Crystal record: Ca3InNSb2 (Immm)

The starting structure is a calculated one from the Alexandria database (agm004760542).

How was it computed?
VASP relaxed the cell in r2SCAN, with PBE PAW potentials (N, Ca_sv, In_d, Sb), a 520 eV cutoff, Gaussian smearing of 0.1 eV. A copy was also relaxed with PBEsol (VASP), the machine-learned potential MACE-MPA-0 and MS1 (VASP).

Computing times, on virtual CPUs of a shared Intel Xeon server
Method | k-points | One run
r2SCAN (VASP) | 8×8×8 | not given
r2SCAN (GPAW) | 8×8×8 | 49 min on 8 CPUs
PBEsol (VASP) | 8×8×8 | not given
revTPSS (VASP) | 8×8×8 | not given
MS1 (VASP) | 8×8×8 | not given
HSE06 (VASP) | 8×8×8 | not given
MACE-MPA-0 | n/a | under 1 s on 1 CPU
One run is the wall time to compute the 7-atom cell from scratch, at fixed geometry with those k-points, plus any analysis of its bands, orbitals and charges, which differs between methods. HSE06 (VASP) takes its exact exchange from every second k-point along each axis.

MS1 is a meta-GGA “made simple”, with one fitted parameter. The density of states is a broadened average over interpolated bands, and can be 20% or more from the value at the Fermi level itself.

Where are the atoms?
The crystal is orthorhombic (Immm). Its primitive cell in POSCAR format:
Ca3InNSb2
1.0
-4.6194 0 0
0 4.7395 0
2.3097 -2.3697 -7.979
N Ca In Sb
1 3 1 2
Direct
0 0.5 0
0 0 0
0.1565 0.6565 0.313
0.8435 0.3435 0.687
0.5 0.5 0
0.3598 0.8598 0.7197
0.6402 0.1402 0.2803

What does the calculation predict?
Formation energy (eV/atom): r2SCAN gives −0.962, PBEsol gives −0.838, MACE-MPA-0 gives −0.796, MS1 gives −0.782
Volume per atom (Å³): r2SCAN gives 24.96, PBEsol gives 24.25, MACE-MPA-0 gives 25.08, MS1 gives 25.37
Bulk modulus (GPa): MACE-MPA-0 gives 46
Density of states at E_F (states/eV per atom): r2SCAN gives 0.09, PBEsol gives 0.12, MS1 gives 0.11

It has no band gap in r2SCAN. It has none in HSE06 either.

What is known of its stability?
At 0 K, MACE-MPA-0 finds a vibration that is very soft or unstable.